Relaxed structures: Pb2Se2VO8Cl

Shear strain was applied to Pb2Se2VO8Cl between [010] and [100]. The strain is the decrease of the right angle between them, in hundredths of a radian. Only the atoms relaxed in the strained cells.

Pb2Se2VO8Cl (P21), relaxed in r2SCAN (VASP):
{"group": "P2_1", "cell": {"a": 8.389, "b": 5.298, "c": 10.731, "beta": 111.95}, "sites": [["Cl", "2a", 0.121, 0.5031, 0.4446], ["O", "2a", 0.0865, 0.9763, 0.2565], ["O", "2a", 0.1346, 0.7984, 0.8928], ["O", "2a", 0.1848, 0.3007, 0.9351], ["O", "2a", 0.3261, 0.9461, 0.1259], ["O", "2a", 0.3337, 0.0761, 0.7847], ["O", "2a", 0.4193, 0.273, 0.3332], ["O", "2a", 0.4409, 0.7905, 0.3703], ["O", "2a", 0.4725, 0.7173, 0.9676], ["Pb", "2a", 0.177, 0.5599, 0.1865], ["Pb", "2a", 0.2978, 0.02, 0.5053], ["Se", "2a", 0.1272, 0.5257, 0.8044], ["Se", "2a", 0.4905, 0.0154, 0.2733], ["V", "2a", 0.3513, 0.0341, 0.9403]]}

Pb2Se2VO8Cl (P21), relaxed in PBEsol (VASP):
{"group": "P2_1", "cell": {"a": 8.321, "b": 5.28, "c": 10.622, "beta": 111.6}, "sites": [["Cl", "2a", 0.1284, 0.5029, 0.4541], ["O", "2a", 0.0843, 0.972, 0.2608], ["O", "2a", 0.1316, 0.807, 0.8874], ["O", "2a", 0.1869, 0.3048, 0.9405], ["O", "2a", 0.3237, 0.9355, 0.1238], ["O", "2a", 0.3361, 0.094, 0.7855], ["O", "2a", 0.4203, 0.2728, 0.3313], ["O", "2a", 0.4396, 0.7863, 0.3722], ["O", "2a", 0.4697, 0.7164, 0.9612], ["Pb", "2a", 0.1764, 0.5547, 0.1912], ["Pb", "2a", 0.2984, 0.016, 0.5083], ["Se", "2a", 0.1315, 0.5259, 0.8041], ["Se", "2a", 0.4918, 0.0092, 0.2719], ["V", "2a", 0.3516, 0.0392, 0.9418]]}

Pb2Se2VO8Cl (P21), +0.75% shear strain between [010] and [100], relaxed in r2SCAN (VASP):
28
Lattice="0.0313 8.3875 0.0267 5.2982 0.02 0.0001 -0.0147 -3.9751 -9.9645" pbc="T T T"
O 3.802 0.132 -9.628
V 0.185 -0.787 -9.363
O 1.596 -2.16 -9.319
O 4.231 -2.405 -8.885
O 2.369 2.186 -8.691
Pb 0.33 3.677 -8.082
Se 2.781 -2.12 -8.012
O 0.409 -0.32 -7.811
O 2.545 4.717 -7.386
Se 2.745 1.394 -7.227
O 4.107 2.238 -6.632
O 1.552 2.19 -6.256
Cl 0.029 5.161 -5.508
Pb 0.115 0.49 -5.03
Pb 2.761 3.935 -4.911
Cl 2.667 -0.745 -4.426
O 4.19 2.241 -3.673
O 1.449 2.194 -3.315
Se 0.085 3.027 -2.709
O 5.165 -0.277 -2.557
O 3.066 4.741 -2.127
Pb 2.968 0.757 -1.854
Se 0.157 6.541 -1.926
O 5.025 2.252 -1.243
O 1.598 6.839 -1.04
V 2.846 5.218 -0.577
O 4.258 6.596 -0.63
O 1.166 4.303 -0.31

Pb2Se2VO8Cl (P21), +0.75% shear strain between [010] and [100], relaxed in PBEsol (VASP):
28
Lattice="0.0312 8.3211 0 5.2795 0.0198 0 -0.0147 -3.9123 -9.8762" pbc="T T T"
O 3.784 0.166 -9.494
O 1.611 -2.116 -9.294
V 0.209 -0.754 -9.303
O 4.26 -2.358 -8.758
O 2.304 2.208 -8.651
Pb 0.302 3.694 -7.985
Se 2.771 -2.043 -7.942
O 0.5 -0.276 -7.758
O 2.516 4.735 -7.305
Se 2.7 1.389 -7.19
O 4.09 2.222 -6.606
O 1.523 2.21 -6.196
Cl 0.028 5.113 -5.392
Pb 0.092 0.494 -5.021
Pb 2.733 3.922 -4.859
Cl 2.659 -0.701 -4.483
O 4.157 2.215 -3.672
O 1.447 2.206 -3.275
Se 0.053 3.027 -2.685
O 5.125 -0.302 -2.58
O 3.147 4.697 -2.119
Pb 2.933 0.735 -1.884
Se 0.158 6.46 -1.934
O 4.951 2.227 -1.221
O 1.637 6.793 -1.105
V 2.861 5.183 -0.577
O 4.264 6.55 -0.594
O 1.156 4.268 -0.382

Pb2Se2VO8Cl (P21), +1.5% shear strain between [010] and [100], relaxed in r2SCAN (VASP):
28
Lattice="0.0626 8.3875 0.0267 5.2982 0.0399 0.0001 -0.0294 -3.9751 -9.9645" pbc="T T T"
O 3.802 0.147 -9.626
V 0.187 -0.782 -9.364
O 1.597 -2.151 -9.327
O 4.232 -2.39 -8.881
O 2.378 2.194 -8.688
Pb 0.343 3.68 -8.08
Se 2.777 -2.111 -8.014
O 0.412 -0.318 -7.81
O 2.568 4.725 -7.392
Se 2.761 1.404 -7.226
O 4.118 2.255 -6.631
O 1.564 2.192 -6.253
Cl 0.042 5.158 -5.509
Pb 0.125 0.491 -5.03
Pb 2.769 3.944 -4.915
Cl 2.67 -0.74 -4.421
O 4.192 2.257 -3.668
O 1.452 2.197 -3.321
Se 0.088 3.028 -2.711
O 5.16 -0.256 -2.556
O 3.076 4.746 -2.126
Pb 2.971 0.774 -1.853
Se 0.18 6.541 -1.927
O 5.035 2.275 -1.242
O 1.616 6.843 -1.034
V 2.861 5.23 -0.579
O 4.274 6.609 -0.638
O 1.179 4.312 -0.308

Pb2Se2VO8Cl (P21), +1.5% shear strain between [010] and [100], relaxed in PBEsol (VASP):
28
Lattice="0.0624 8.3211 0 5.2795 0.0396 0 -0.0293 -3.9123 -9.8762" pbc="T T T"
O 3.787 0.183 -9.495
O 1.613 -2.108 -9.3
V 0.211 -0.749 -9.304
O 4.26 -2.341 -8.752
O 2.309 2.215 -8.649
Pb 0.313 3.696 -7.982
Se 2.767 -2.034 -7.941
O 0.505 -0.274 -7.759
O 2.539 4.742 -7.31
Se 2.712 1.397 -7.189
O 4.099 2.236 -6.608
O 1.533 2.213 -6.193
Cl 0.041 5.111 -5.392
Pb 0.1 0.491 -5.023
Pb 2.742 3.93 -4.862
Cl 2.663 -0.694 -4.482
O 4.164 2.228 -3.669
O 1.455 2.212 -3.277
Se 0.058 3.026 -2.685
O 5.118 -0.284 -2.583
O 3.158 4.709 -2.12
Pb 2.937 0.751 -1.88
Se 0.179 6.459 -1.934
O 4.963 2.245 -1.219
O 1.653 6.801 -1.097
V 2.876 5.198 -0.578
O 4.279 6.567 -0.6
O 1.17 4.276 -0.383

Pb2Se2VO8Cl (P21), +2.25% shear strain between [010] and [100], relaxed in r2SCAN (VASP):
28
Lattice="0.0939 8.3875 0.0267 5.2982 0.0599 0.0002 -0.0442 -3.9751 -9.9645" pbc="T T T"
O 3.804 0.163 -9.627
V 0.189 -0.779 -9.365
O 1.598 -2.144 -9.332
O 4.231 -2.374 -8.875
O 2.385 2.201 -8.685
Pb 0.357 3.683 -8.08
Se 2.773 -2.102 -8.013
O 0.415 -0.318 -7.81
O 2.591 4.734 -7.394
Se 2.775 1.412 -7.225
O 4.131 2.27 -6.634
O 1.578 2.196 -6.249
Cl 5.355 5.215 -5.507
Pb 0.136 0.492 -5.031
Pb 2.778 3.956 -4.918
Cl 2.673 -0.734 -4.418
O 4.195 2.272 -3.664
O 1.456 2.202 -3.326
Se 0.091 3.027 -2.71
O 5.153 -0.238 -2.559
O 3.086 4.757 -2.127
Pb 2.975 0.792 -1.852
Se 0.2 6.54 -1.927
O 5.049 2.293 -1.241
O 1.63 6.85 -1.026
V 2.874 5.244 -0.58
O 4.289 6.626 -0.644
O 1.193 4.319 -0.307

Pb2Se2VO8Cl (P21), +2.25% shear strain between [010] and [100], relaxed in PBEsol (VASP):
28
Lattice="0.0936 8.3211 0 5.2795 0.0594 0 -0.044 -3.9123 -9.8762" pbc="T T T"
O 3.789 0.2 -9.496
O 1.614 -2.1 -9.306
V 0.213 -0.744 -9.306
O 4.26 -2.323 -8.747
O 2.314 2.222 -8.646
Pb 0.325 3.699 -7.978
Se 2.762 -2.025 -7.941
O 0.508 -0.272 -7.76
O 2.563 4.748 -7.314
Se 2.723 1.405 -7.188
O 4.107 2.25 -6.609
O 1.543 2.215 -6.189
Cl 5.334 5.167 -5.391
Pb 0.107 0.488 -5.026
Pb 2.751 3.938 -4.865
Cl 2.666 -0.687 -4.481
O 4.171 2.242 -3.665
O 1.463 2.218 -3.279
Se 0.064 3.026 -2.684
O 5.112 -0.266 -2.588
O 3.168 4.721 -2.121
Pb 2.942 0.767 -1.877
Se 0.201 6.459 -1.933
O 4.977 2.263 -1.217
O 1.668 6.81 -1.09
V 2.89 5.213 -0.58
O 4.294 6.585 -0.606
O 1.184 4.284 -0.383
